Triclinic Ba2AsP7 from first principles

Ba2AsP7 was modelled from MgP4 (P21/c) by replacing 12.5% of the P by As in an ordered pattern, then replacing Mg by Ba.

Method
Structure relaxed by PBEsol in our DFT code. Also run on that structure: G0W0@PBE (ABINIT).

Computing times, on virtual CPUs of a shared AMD EPYC server
Method | k-points | One run
PBEsol (our DFT code) | 5×5×3 | 51 s on 1 CPU
TM (VASP) | 5×5×3 | not given
SOGGA11-X (VASP) | 3×3×2 | not given
HSE06 (VASP) | 3×3×2 | not given
G0W0@PBE (ABINIT) | 2×2×2 | not given
evGW0@r2SCAN (VASP) | 3×3×2 | not given
One run is the wall time to compute the 10-atom cell from scratch, at fixed geometry with those k-points, plus any analysis of its bands, orbitals and charges, which differs between methods.

The cell's proportions changed by 30% as it relaxed. The G0W0@PBE k-mesh misses a band edge, which was reached by a step of 0.32 eV along the PBEsol bands. The formation energy's elemental references include orthorhombic P.

Structure
data_Ba2AsP7
_symmetry_space_group_name_H-M 'P1'
_symmetry_Int_Tables_number 1
_cell_length_a 4.909
_cell_length_b 6.426
_cell_length_c 8.085
_cell_angle_alpha 84.07
_cell_angle_beta 89.41
_cell_angle_gamma 89.31
loop_
_atom_site_label
_atom_site_fract_x
_atom_site_fract_y
_atom_site_fract_z
Ba1 0.6116 0.0224 0.5064
Ba2 0.1166 0.9813 0.9937
As1 0.673 0.7121 0.2247
P1 0.2714 0.3252 0.702
P2 0.1789 0.2905 0.2728
P3 0.7659 0.6786 0.7997
P4 0.0764 0.6237 0.6128
P5 0.8754 0.457 0.4063
P6 0.5772 0.3775 0.8874
P7 0.3536 0.5316 0.0943

Properties
Band gap (eV): PBEsol gives 0.49, G0W0@PBE gives 1.03
Formation energy (eV/atom): PBEsol gives −0.430
Volume per atom (Å³): PBEsol gives 25.37
Bulk modulus (GPa): PBEsol gives 20

In PBEsol the gap is indirect; the valence edge is mainly P p. The self-consistent evGW0@r2SCAN in the program VASP gives a band gap of 1.25 eV. SOGGA11-X typically makes a semiconductor's gap 1.6 eV too wide. The hybrid SOGGA11-X in the program VASP disagrees on the band gap, giving 2.71 eV. Local-orbital AM05 in the program SIESTA has no result, as its relaxation didn't settle in 14 steps. r2SCAN in the program VASP has no result, as its relaxation didn't settle in 14 steps.

Stability
At 0 K, PBEsol finds no imaginary vibration at the zone centre.